Relaxed structures: PbSn5Te6

In PbSn5Te6, every Te atom was replaced by S or Se. Each began in the structure of PbSn5Te6, and the atoms and the lattice relaxed within its symmetry.

PbSn5Te6 (C2/m), relaxed in SG4 (VASP):
{"group": "C2/m", "cell": {"a": 7.696, "b": 13.325, "c": 7.697, "beta": 109.46}, "sites": [["Pb", "2a", 0, 0, 0], ["Sn", "2d", 0, 0.5, 0.5], ["Sn", "4g", 0, 0.3323, 0], ["Sn", "4h", 0, 0.1639, 0.5], ["Te", "4i", 0.2441, 0.5, 0.2503], ["Te", "8j", 0.2457, 0.3307, 0.7459]]}

PbSn5Te6 (C2/m), relaxed in HSEsol (VASP):
{"group": "C2/m", "cell": {"a": 7.727, "b": 13.381, "c": 7.735, "beta": 109.44}, "sites": [["Pb", "2a", 0, 0, 0], ["Sn", "2d", 0, 0.5, 0.5], ["Sn", "4g", 0, 0.3331, 0], ["Sn", "4h", 0, 0.1652, 0.5], ["Te", "4i", 0.2453, 0.5, 0.251], ["Te", "8j", 0.2464, 0.331, 0.7466]]}

PbSn5Te6 (C2/m), relaxed in LDA (CP2K):
{"group": "C2/m", "cell": {"a": 7.679, "b": 13.285, "c": 7.677, "beta": 109.43}, "sites": [["Pb", "2a", 0, 0, 0], ["Sn", "2d", 0, 0.5, 0.5], ["Sn", "4g", 0, 0.3329, 0], ["Sn", "4h", 0, 0.165, 0.5], ["Te", "4i", 0.2463, 0.5, 0.2505], ["Te", "8j", 0.2472, 0.3315, 0.7474]]}

PbSn5S6 (C2/m), unstable to distortion according to a learned potential, relaxed in SG4 (VASP):
{"group": "C2/m", "cell": {"a": 7.039, "b": 12.179, "c": 7.039, "beta": 109.47}, "sites": [["Pb", "2a", 0, 0, 0], ["S", "4i", 0.2432, 0.5, 0.2504], ["S", "8j", 0.2452, 0.3304, 0.7456], ["Sn", "2d", 0, 0.5, 0.5], ["Sn", "4g", 0, 0.3333, 0], ["Sn", "4h", 0, 0.1657, 0.5]]}

PbSn5S6 (C2/m), unstable to distortion according to a learned potential, relaxed in HSEsol (VASP):
{"group": "C2/m", "cell": {"a": 7.056, "b": 12.205, "c": 7.057, "beta": 109.48}, "sites": [["Pb", "2a", 0, 0, 0], ["S", "4i", 0.2427, 0.5, 0.2488], ["S", "8j", 0.2452, 0.3307, 0.7454], ["Sn", "2d", 0, 0.5, 0.5], ["Sn", "4g", 0, 0.3343, 0], ["Sn", "4h", 0, 0.1669, 0.5]]}

PbSn5S6 (C2/m), unstable to distortion according to a learned potential, relaxed in LDA (CP2K):
{"group": "C2/m", "cell": {"a": 6.997, "b": 12.113, "c": 6.998, "beta": 109.49}, "sites": [["Pb", "2a", 0, 0, 0], ["S", "4i", 0.2451, 0.5, 0.2506], ["S", "8j", 0.2465, 0.3311, 0.7468], ["Sn", "2d", 0, 0.5, 0.5], ["Sn", "4g", 0, 0.3334, 0], ["Sn", "4h", 0, 0.1659, 0.5]]}

PbSn5Se6 (C2/m), relaxed in SG4 (VASP):
{"group": "C2/m", "cell": {"a": 7.289, "b": 12.621, "c": 7.29, "beta": 109.51}, "sites": [["Pb", "2a", 0, 0, 0], ["Se", "4i", 0.2443, 0.5, 0.251], ["Se", "8j", 0.2458, 0.3306, 0.7462], ["Sn", "2d", 0, 0.5, 0.5], ["Sn", "4g", 0, 0.3328, 0], ["Sn", "4h", 0, 0.1648, 0.5]]}

PbSn5Se6 (C2/m), relaxed in HSEsol (VASP):
{"group": "C2/m", "cell": {"a": 7.3, "b": 12.644, "c": 7.307, "beta": 109.51}, "sites": [["Pb", "2a", 0, 0, 0], ["Se", "4i", 0.2448, 0.5, 0.2507], ["Se", "8j", 0.2463, 0.3309, 0.7466], ["Sn", "2d", 0, 0.5, 0.5], ["Sn", "4g", 0, 0.3334, 0], ["Sn", "4h", 0, 0.1656, 0.5]]}
